Crystal record: ErFe3Mn3Sn6 (P6mm)

The starting structure is Materials Project mp-1225598.

Method
VASP relaxed the atoms and the lattice in PBE, with PBE PAW potentials (Mn_pv, Fe_pv, Sn_d, Er_3), a 520 eV cutoff, Gaussian smearing of 0.1 eV and 6×6×3 k-points along the computed cell's own vectors. The spins are collinear and spin–orbit coupling is left out, so no moment has an orbital part. An atom's moment is the part within a sphere round it, so the atoms' moments needn't add up to the cell's. In a test, such moments on V to Ni lay typically 0.2 to 0.4 μB from measured ordered moments. In a test, a search of spin orders like the one below ended with antiparallel spins for three in four known antiferromagnets, and with parallel ones for seven in eight ferromagnets.

Computing times, on virtual CPUs of a shared server
Method | k-points | Work | Runs | Total CPU time
PBE (VASP) | 6×6×3 | 1 cell of 13 atoms, relaxed | 5 | 5.5 h
A total includes any relaxation, mostly from another method's geometry, and further runs for band edges, spin states, other properties or references, whose cells and meshes can differ.

The 4f electrons of Er are frozen in the core, as in Er³⁺, so no computed moment includes theirs. By Hund's rules the free ion has 9 μB, from spin and orbit together, and a crystal's field can lower that. The PBE formation energy is against the pure elements, each relaxed by the same method, and has no fitted corrections. In a test on known compounds, such values lay typically 0.05 eV per atom from measured enthalpies, and over 0.18 in one case of ten. It doesn't show whether the crystal is stable against other compounds.

Structure
The crystal is hexagonal, P6mm (No. 183), with a = 5.437 Å, c = 8.968 Å. These and the sites are of the conventional cell, and the computed one has 13 atoms.

Element | Site | Position | Spin moment in PBE, without the 4f electrons of Er (μB)
Mn | 3c | 0, 1/2, 0.2469 | 2.39
Fe | 3c | 0, 1/2, 0.7528 | 2.35
Sn | 1a | 0, 0, 0.3347 | −0.13
Sn | 1a | 0, 0, 0.6644 | −0.08
Sn | 2b | 1/3, 2/3, 0.0003 | −0.11
Sn | 2b | 1/3, 2/3, 0.5006 | −0.10
Er | 1a | 0, 0, 0.0001 | −0.25

Results
Property | Method and value
Net spin moment of the 13-atom cell, without the 4f electrons of Er | PBE gives 13.29 μB
Formation energy | PBE gives −0.104 eV/atom
Volume | PBE gives 17.66 Å³ per atom

In PBE the state given has parallel spins, and no gap or one of under 0.1 eV. Its spins started with sizes of 4 μB on Mn and 3 μB on Fe. The crystal was first relaxed from a start with parallel spins, and two other patterns of signs were then tried at that geometry. The first state is the one given. The nearest other had antiparallel spins that cancel, and lay within 1 meV per atom of Fe or Mn of it, above or below. So small a difference leaves the true order open. The relaxation kept the symmetry of the atoms and their starting spins. Any distortions of under 0.02 Å were then averaged out.